Relaxed structures: Hg2Sn2AsSb3

The Hg and Sn atoms of Hg2Sn2AsSb3 were arranged in different patterns on the sites that they share. All patterns used one cell of 16 atoms with 8 of these sites, and the atoms and the lattice relaxed.

Hg2Sn2AsSb3 (P1), relaxed in PBEsol (VASP):
16
Lattice="-3.2083 3.141 -6.3417 3.2133 -3.2674 -6.3425 -6.4471 -6.4339 0.0045" pbc="T T T"
Sb -4.732 -3.264 -9.512
Sb -1.515 -0.148 -9.506
Hg -3.23 -8.029 -7.855
Sn -6.292 -4.967 -7.886
Hg -3.217 -1.607 -7.856
As -4.754 -6.492 -6.337
Sb -7.99 -3.294 -6.334
Sb -1.556 -3.282 -6.337
As -4.741 -0.071 -6.339
Hg -3.229 -4.952 -4.819
Sn -6.288 -1.603 -4.805
Sn 0.146 -1.591 -4.808
Hg -3.216 1.469 -4.82
Sb -4.741 -3.302 -3.162
Sb -1.511 0.016 -3.173
Sn -3.071 -1.687 -1.546

Hg2Sn2AsSb3 (P1), relaxed in r2SCAN (VASP):
16
Lattice="-3.2364 3.1714 -6.3697 3.2365 -3.2897 -6.3634 -6.4781 -6.4663 0.0063" pbc="T T T"
Sb -4.765 -3.29 -9.55
Sb -1.532 -0.119 -9.549
Hg -3.237 -8.074 -7.884
Sn -6.327 -4.99 -7.909
Hg -3.234 -1.611 -7.89
As -4.792 -6.524 -6.362
Sb -8.023 -3.298 -6.363
Sb -1.548 -3.295 -6.363
As -4.79 -0.06 -6.369
Hg -3.241 -4.976 -4.826
Sn -6.327 -1.596 -4.826
Sn 0.148 -1.594 -4.826
Hg -3.239 1.488 -4.832
Sb -4.771 -3.293 -3.179
Sb -1.526 0.003 -3.186
Sn -3.087 -1.697 -1.545

Hg2Sn2AsSb3 (Fmm2), relaxed in PBEsol (VASP):
{"group": "Fmm2", "cell": {"a": 8.973, "b": 9.125, "c": 12.806}, "sites": [["As", "4a", 0, 0, 0.7657], ["Hg", "8c", 0, 0.2369, 0.8819], ["Sb", "4a", 0, 0, 0.2719], ["Sb", "8b", 0.25, 0.25, 0.0088], ["Sn", "8d", 0.2402, 0, 0.6414]]}

Hg2Sn2AsSb3 (Fmm2), relaxed in r2SCAN (VASP):
{"group": "Fmm2", "cell": {"a": 9.021, "b": 9.126, "c": 12.944}, "sites": [["As", "4a", 0, 0, 0.4986], ["Hg", "8c", 0, 0.2367, 0.3802], ["Sb", "4a", 0, 0, 0.9922], ["Sb", "8b", 0.25, 0.25, 0.2532], ["Sn", "8d", 0.24, 0, 0.6211]]}

Hg2Sn2AsSb3 (Cm), relaxed in r2SCAN (VASP):
{"group": "Cm", "cell": {"a": 12.936, "b": 9.12, "c": 9.108, "beta": 90.19}, "sites": [["As", "2a", 0.1252, 0.5, 0.1435], ["As", "2a", 0.1344, 0, 0.6409], ["Hg", "2a", 0.2584, 0.5, 0.3911], ["Hg", "2a", 0.2671, 0, 0.4235], ["Hg", "4b", 0.0241, 0.237, 0.6048], ["Sb", "2a", 0.1291, 0.5, 0.637], ["Sb", "2a", 0.1303, 0, 0.152], ["Sb", "4b", 0.3783, 0.2516, 0.8604], ["Sb", "4b", 0.3817, 0.2517, 0.3778], ["Sn", "2a", 0.2431, 0.5, 0.9013], ["Sn", "2a", 0.2444, 0, 0.8836], ["Sn", "4b", 0.0009, 0.2597, 0.1215]]}

Hg2Sn2AsSb3 (Amm2), relaxed in r2SCAN (VASP):
{"group": "Amm2", "cell": {"a": 9.185, "b": 9.11, "c": 12.818}, "sites": [["As", "2a", 0, 0, 0.1351], ["As", "2b", 0.5, 0, 0.6253], ["Hg", "4c", 0.2629, 0, 0.5195], ["Hg", "4e", 0.5, 0.2257, 0.7446], ["Sb", "2a", 0, 0, 0.625], ["Sb", "2b", 0.5, 0, 0.1356], ["Sb", "8f", 0.2581, 0.2402, 0.3809], ["Sn", "4c", 0.2436, 0, 0.0046], ["Sn", "4d", 0, 0.2492, 0.7598]]}
